Relaxed structures: CdF2

In CdF2, a fraction x of the Cd atoms was replaced by Mg. Every composition used one cell of 12 atoms with 4 of these sites, and the atoms and the lattice relaxed.

MgCd3F8 (Pm-3m), unstable to distortion according to a learned potential, relaxed in PBEsol (VASP):
{"group": "Pm-3m", "cell": {"a": 5.291}, "sites": [["Cd", "3c", 0, 0.5, 0.5], ["F", "8g", 0.2401, 0.2401, 0.2401], ["Mg", "1a", 0, 0, 0]]}

MgCdF4 (P4/mmm), relaxed in PBEsol (VASP):
{"group": "P4/mmm", "cell": {"a": 3.636, "c": 5.256}, "sites": [["Cd", "1d", 0.5, 0.5, 0.5], ["F", "4i", 0, 0.5, 0.2307], ["Mg", "1a", 0, 0, 0]]}

Mg3CdF8 (Pm-3m), unstable to distortion according to a learned potential, relaxed in PBEsol (VASP):
{"group": "Pm-3m", "cell": {"a": 5.064}, "sites": [["Cd", "1b", 0.5, 0.5, 0.5], ["F", "8g", 0.241, 0.241, 0.241], ["Mg", "3d", 0, 0, 0.5]]}

MgF2 (Fm-3m), relaxed in PBEsol (VASP):
{"group": "Fm-3m", "cell": {"a": 4.924}, "sites": [["F", "8c", 0.25, 0.25, 0.25], ["Mg", "4a", 0, 0, 0]]}
